Relaxed structures: IrPtGe

One point defect at a time was put into IrPtGe: Ge-on-Pt antisite; Pt interstitial. The perfect cell has 24 atoms. Its lattice was held, and the atoms relaxed.

IrPtGe (F-43m), relaxed in LDA (VASP):
{"group": "F-43m", "cell": {"a": 5.736}, "sites": [["Ge", "4d", 0.25, 0.25, 0.75], ["Ir", "4a", 0, 0, 0], ["Pt", "4b", 0, 0, 0.5]]}

IrPtGe (F-43m), relaxed in vdW-DF3-opt1 (Quantum ESPRESSO):
{"group": "F-43m", "cell": {"a": 5.766}, "sites": [["Ge", "4d", 0.25, 0.25, 0.75], ["Ir", "4a", 0, 0, 0], ["Pt", "4b", 0, 0, 0.5]]}

A neutral Ge-on-Pt antisite in IrPtGe (F-43m), 24-atom cell, relaxed in r2SCAN (our DFT code):
{"group": "F-43m", "cell": {"a": 11.535}, "sites": [["Ge", "4d", 0.25, 0.25, 0.75], ["Ge", "16e", 0.1206, 0.1206, 0.6206], ["Ge", "16e", 0.1254, 0.1254, 0.1254], ["Ir", "4a", 0, 0, 0], ["Ir", "4b", 0, 0, 0.5], ["Ir", "24g", 0.006, 0.25, 0.75], ["Pt", "4c", 0.25, 0.25, 0.25], ["Pt", "24f", 0, 0, 0.2479]]}

A neutral Ge-on-Pt antisite in IrPtGe (F-43m), 24-atom cell, relaxed in PBEsol (our DFT code):
{"group": "F-43m", "cell": {"a": 11.498}, "sites": [["Ge", "4d", 0.25, 0.25, 0.75], ["Ge", "16e", 0.1207, 0.1207, 0.6207], ["Ge", "16e", 0.1254, 0.1254, 0.1254], ["Ir", "4a", 0, 0, 0], ["Ir", "4b", 0, 0, 0.5], ["Ir", "24g", 0.0056, 0.25, 0.75], ["Pt", "4c", 0.25, 0.25, 0.25], ["Pt", "24f", 0, 0, 0.2479]]}

A neutral Ge-on-Pt antisite in IrPtGe (F-43m), 24-atom cell, relaxed in LDA (VASP):
{"group": "F-43m", "cell": {"a": 11.472}, "sites": [["Ge", "4d", 0.25, 0.25, 0.75], ["Ge", "16e", 0.1207, 0.1207, 0.6207], ["Ge", "16e", 0.1255, 0.1255, 0.1255], ["Ir", "4a", 0, 0, 0], ["Ir", "4b", 0, 0, 0.5], ["Ir", "24g", 0.0055, 0.25, 0.75], ["Pt", "4c", 0.25, 0.25, 0.25], ["Pt", "24f", 0, 0, 0.2478]]}

A neutral Ge-on-Pt antisite in IrPtGe (F-43m), 24-atom cell, relaxed in vdW-DF3-opt1 (Quantum ESPRESSO):
{"group": "F-43m", "cell": {"a": 11.531}, "sites": [["Ge", "4d", 0.25, 0.25, 0.75], ["Ge", "16e", 0.1206, 0.1206, 0.6206], ["Ge", "16e", 0.1255, 0.1255, 0.1255], ["Ir", "4a", 0, 0, 0], ["Ir", "4b", 0, 0, 0.5], ["Ir", "24g", 0.0056, 0.25, 0.75], ["Pt", "4c", 0.25, 0.25, 0.25], ["Pt", "24f", 0, 0, 0.2479]]}

A neutral Ge-on-Pt antisite in IrPtGe (F-43m), 24-atom cell, relaxed in r2SCAN+SOC (our DFT code):
{"group": "F-43m", "cell": {"a": 11.534}, "sites": [["Ge", "4d", 0.25, 0.25, 0.75], ["Ge", "16e", 0.1206, 0.1206, 0.6206], ["Ge", "16e", 0.1254, 0.1254, 0.1254], ["Ir", "4a", 0, 0, 0], ["Ir", "4b", 0, 0, 0.5], ["Ir", "24g", 0.0058, 0.25, 0.75], ["Pt", "4c", 0.25, 0.25, 0.25], ["Pt", "24f", 0, 0, 0.248]]}

A neutral Pt interstitial in IrPtGe (F-43m), 24-atom cell, relaxed in r2SCAN (our DFT code):
{"group": "F-43m", "cell": {"a": 11.535}, "sites": [["Ge", "4c", 0.25, 0.25, 0.25], ["Ge", "4d", 0.25, 0.25, 0.75], ["Ge", "24f", 0, 0, 0.2535], ["Ir", "16e", 0.1238, 0.1238, 0.6238], ["Ir", "16e", 0.1277, 0.1277, 0.1277], ["Pt", "4a", 0, 0, 0], ["Pt", "16e", 0.1252, 0.1252, 0.3748], ["Pt", "16e", 0.13, 0.13, 0.87]]}

A neutral Pt interstitial in IrPtGe (F-43m), 24-atom cell, relaxed in PBEsol (our DFT code):
{"group": "F-43m", "cell": {"a": 11.498}, "sites": [["Ge", "4c", 0.25, 0.25, 0.25], ["Ge", "4d", 0.25, 0.25, 0.75], ["Ge", "24f", 0, 0, 0.2532], ["Ir", "16e", 0.1238, 0.1238, 0.6238], ["Ir", "16e", 0.1277, 0.1277, 0.1277], ["Pt", "4a", 0, 0, 0], ["Pt", "16e", 0.1252, 0.1252, 0.3748], ["Pt", "16e", 0.1299, 0.1299, 0.8701]]}

A neutral Pt interstitial in IrPtGe (F-43m), 24-atom cell, relaxed in LDA (VASP):
{"group": "F-43m", "cell": {"a": 11.472}, "sites": [["Ge", "4c", 0.25, 0.25, 0.25], ["Ge", "4d", 0.25, 0.25, 0.75], ["Ge", "24f", 0, 0, 0.2534], ["Ir", "16e", 0.1238, 0.1238, 0.6238], ["Ir", "16e", 0.1277, 0.1277, 0.1277], ["Pt", "4a", 0, 0, 0], ["Pt", "16e", 0.1252, 0.1252, 0.3748], ["Pt", "16e", 0.1298, 0.1298, 0.8702]]}

A neutral Pt interstitial in IrPtGe (F-43m), 24-atom cell, relaxed in vdW-DF3-opt1 (Quantum ESPRESSO):
{"group": "F-43m", "cell": {"a": 11.531}, "sites": [["Ge", "4c", 0.25, 0.25, 0.25], ["Ge", "4d", 0.25, 0.25, 0.75], ["Ge", "24f", 0, 0, 0.2532], ["Ir", "16e", 0.1236, 0.1236, 0.6236], ["Ir", "16e", 0.1279, 0.1279, 0.1279], ["Pt", "4a", 0, 0, 0], ["Pt", "16e", 0.1252, 0.1252, 0.3748], ["Pt", "16e", 0.1301, 0.1301, 0.8699]]}

A neutral Pt interstitial in IrPtGe (F-43m), 24-atom cell, relaxed in r2SCAN+SOC (our DFT code):
{"group": "F-43m", "cell": {"a": 11.534}, "sites": [["Ge", "4c", 0.25, 0.25, 0.25], ["Ge", "4d", 0.25, 0.25, 0.75], ["Ge", "24f", 0, 0, 0.2537], ["Ir", "16e", 0.1238, 0.1238, 0.6238], ["Ir", "16e", 0.1276, 0.1276, 0.1276], ["Pt", "4a", 0, 0, 0], ["Pt", "16e", 0.1253, 0.1253, 0.3747], ["Pt", "16e", 0.1299, 0.1299, 0.8701]]}
